Relaxed structures: In3GaAl2P6

One point defect at a time was put into In3GaAl2P6: P vacancy (site 3 of 6); In vacancy (site 1 of 3). The perfect cell has 36 atoms. Its lattice was held, and the atoms relaxed.

A neutral P vacancy (site 3 of 6) in In3GaAl2P6 (P3m1), 36-atom cell, spin-polarized, relaxed in PBEsol (VASP):
{"group": "P31m", "cell": {"a": 6.937, "c": 19.701}, "sites": [["Al", "3c", 0, 0.33, 0.8396], ["Al", "3c", 0, 0.6662, 0.9989], ["Ga", "1a", 0, 0, 0.1583], ["Ga", "2b", "1/3", "2/3", 0.1579], ["In", "1a", 0, 0, 0.6634], ["In", "2b", "1/3", "2/3", 0.6729], ["In", "3c", 0, 0.332, 0.3265], ["In", "3c", 0, 0.7129, 0.5063], ["P", "1a", 0, 0, 0.0367], ["P", "2b", "1/3", "2/3", 0.0368], ["P", "2b", "1/3", "2/3", 0.5447], ["P", "3c", 0, 0.3283, 0.7191], ["P", "3c", 0, 0.3343, 0.1961], ["P", "3c", 0, 0.6649, 0.8774], ["P", "3c", 0, 0.6685, 0.3759]]}

A neutral In vacancy (site 1 of 3) in In3GaAl2P6 (P3m1), 36-atom cell, spin-polarized, relaxed in PBEsol (VASP):
{"group": "P31m", "cell": {"a": 6.937, "c": 19.701}, "sites": [["Al", "3c", 0, 0.3281, 0.8363], ["Al", "3c", 0, 0.6654, 0.9968], ["Ga", "1a", 0, 0, 0.156], ["Ga", "2b", "1/3", "2/3", 0.1563], ["In", "2b", "1/3", "2/3", 0.6802], ["In", "3c", 0, 0.3334, 0.3249], ["In", "3c", 0, 0.684, 0.5052], ["P", "1a", 0, 0, 0.0345], ["P", "1a", 0, 0, 0.5684], ["P", "2b", "1/3", "2/3", 0.0354], ["P", "2b", "1/3", "2/3", 0.5495], ["P", "3c", 0, 0.2822, 0.7163], ["P", "3c", 0, 0.3335, 0.1944], ["P", "3c", 0, 0.6635, 0.8757], ["P", "3c", 0, 0.6677, 0.3746]]}
